Computed properties of HfTaTi2N4 (I-4m2)

HfTaTi2N4 was modelled from HfZrTi2N4 (I-4m2; itself made from HfN by substitution) by replacing Zr by Ta.

The DFT code relaxed the cell in PBEsol, with the DFT code's soft PAW datasets, plane waves to 420 eV, Gaussian smearing of 0.1 eV. A copy was also relaxed with the machine-learned potential PET-MAD-S 1.6.

Computing times, on virtual CPUs of a shared Intel Xeon (Granite Rapids) server
Method | k-points | One run
PBEsol | 12×12×12 | 2.7 min on 1 CPU
r2SCAN | 12×12×12 | 3.1 min on 1 CPU
PET-MAD-S 1.6 | n/a | under 1 s on 1 CPU
One run is the wall time to compute the 8-atom cell from scratch, at fixed geometry with those k-points, plus any analysis of its bands, orbitals and charges, which differs between methods.

The resistivity is only the part that phonons cause in a perfect, ordered crystal, by the Boltzmann equation with harmonic phonons and no thermal expansion. In tests, half of 39 compounds measured 1.2 to 2 times PBEsol's, in part from their defects. A third measured more, carbides often several times as much, and a few somewhat less. Spin-orbit coupling is left out, and can matter with Hf or Ta: in tests with Ta, W, Re, Ir and Pt, leaving it out put the resistivity 4 to 36% low. With a mean free path under about 3 nm a real metal's resistivity begins to saturate. That is left out, and may be why PBEsol puts titanium's and vanadium's about 25% high. The mean over directions is the inverse of the mean conductivity, and is near a polycrystal's value.

{"space_group": "I-4m2 (No. 119)", "abc_angstrom": [4.336, 4.336, 8.656], "angles": [90, 90, 90], "sites": [["N", "4e", 0, 0, 0.2457], ["N", "4f", 0, 0.5, 0.0029], ["Ti", "2a", 0, 0, 0], ["Ti", "2c", 0, 0.5, 0.25], ["Ta", "2d", 0.5, 0, 0.25], ["Hf", "2b", 0, 0, 0.5]]}

Property | PBEsol | PET-MAD-S 1.6
Formation energy (eV/atom) | −1.698 | −1.730
Volume per atom (Å³) | 10.17 | 10.35
Resistivity from phonons at 300 K (mean over directions), in μΩ cm | 24.3 | n/a
Bulk modulus (GPa) | 307 | n/a

It has no band gap in PBEsol.

At 0 K, PBEsol finds no imaginary vibration in a supercell of 216 atoms, though PET-MAD-S 1.6 finds it unstable, with imaginary vibration at the zone centre (down to 68i cm⁻¹).